Relaxed structures: ScAg

Films of ScAg with (110) faces were cut to different thicknesses. Each has the bulk's composition, and bare surfaces. The in-plane lattice was held at the bulk's, and all atoms relaxed.

The (110) surface of ScAg (Pm-3m), 7.2 Å film, relaxed in r2SCAN (VASP):
6
Lattice="3.4175 0 0 0 4.8331 0 0 0 17.7839" pbc="T T F"
Sc 1.709 0 6.495
Ag 0 2.417 6.641
Ag 0 0 8.892
Sc 1.709 2.417 8.892
Ag 0 2.417 11.143
Sc 1.709 0 11.289

The (110) surface of ScAg (Pm-3m), 9.6 Å film, relaxed in r2SCAN (VASP):
8
Lattice="3.4175 0 0 0 4.8331 0 0 0 20.1758" pbc="T T F"
Sc 1.709 0 6.452
Ag 0 2.417 6.651
Ag 0 0 8.779
Sc 1.709 2.417 8.917
Sc 1.709 0 11.259
Ag 0 2.417 11.397
Ag 0 0 13.525
Sc 1.709 2.417 13.724

The (110) surface of ScAg (Pm-3m), 12.0 Å film, relaxed in r2SCAN (VASP):
10
Lattice="3.4175 0 0 0 4.8331 0 0 0 22.5677" pbc="T T F"
Sc 1.709 0 6.45
Ag 0 2.417 6.624
Ag 0 0 8.819
Sc 1.709 2.417 8.884
Sc 1.709 0 11.284
Ag 0 2.417 11.284
Ag 0 0 13.748
Sc 1.709 2.417 13.684
Ag 0 2.417 15.943
Sc 1.709 0 16.118

The (110) surface of ScAg (Pm-3m), 14.4 Å film, relaxed in r2SCAN (VASP):
12
Lattice="3.4175 0 0 0 4.8331 0 0 0 24.9597" pbc="T T F"
Sc 1.709 0 6.43
Ag 0 2.417 6.616
Ag 0 0 8.776
Sc 1.709 2.417 8.886
Sc 1.709 0 11.243
Ag 0 2.417 11.342
Ag 0 0 13.618
Sc 1.709 2.417 13.717
Sc 1.709 0 16.074
Ag 0 2.417 16.184
Ag 0 0 18.343
Sc 1.709 2.417 18.529
